Relaxed structures: Mg2Pb

In Mg2Pb, every Mg atom was replaced by Li, Ag or In. Each began in the structure of Mg2Pb, and the atoms and the lattice relaxed within its symmetry.

Mg2Pb (Fm-3m), relaxed in PBEsol (VASP):
{"group": "Fm-3m", "cell": {"a": 6.828}, "sites": [["Mg", "8c", 0.25, 0.25, 0.25], ["Pb", "4a", 0, 0, 0]]}

Li2Pb (Fm-3m), unstable to distortion according to a learned potential, relaxed in PBE (GPAW):
{"group": "Fm-3m", "cell": {"a": 6.67}, "sites": [["Li", "8c", 0.25, 0.25, 0.25], ["Pb", "4a", 0, 0, 0]]}

Ag2Pb (Fm-3m), unstable to distortion according to a learned potential, relaxed in PBEsol (VASP):
{"group": "Fm-3m", "cell": {"a": 6.57}, "sites": [["Ag", "8c", 0.25, 0.25, 0.25], ["Pb", "4a", 0, 0, 0]]}

Ag2Pb (Fm-3m), unstable to distortion according to a learned potential, relaxed in PBE (GPAW):
{"group": "Fm-3m", "cell": {"a": 6.737}, "sites": [["Ag", "8c", 0.25, 0.25, 0.25], ["Pb", "4a", 0, 0, 0]]}

In2Pb (Fm-3m), unstable to distortion according to a learned potential, relaxed in PBE (GPAW):
{"group": "Fm-3m", "cell": {"a": 7.403}, "sites": [["In", "8c", 0.25, 0.25, 0.25], ["Pb", "4a", 0, 0, 0]]}

In2Pb (Fm-3m), held on the lattice of Mg2Pb, relaxed in PBEsol (VASP):
{"group": "Fm-3m", "cell": {"a": 6.828}, "sites": [["In", "8c", 0.25, 0.25, 0.25], ["Pb", "4a", 0, 0, 0]]}

In2Pb (Fm-3m), held on the lattice of Mg2Pb, relaxed in PBE (GPAW):
{"group": "Fm-3m", "cell": {"a": 6.907}, "sites": [["In", "8c", 0.25, 0.25, 0.25], ["Pb", "4a", 0, 0, 0]]}
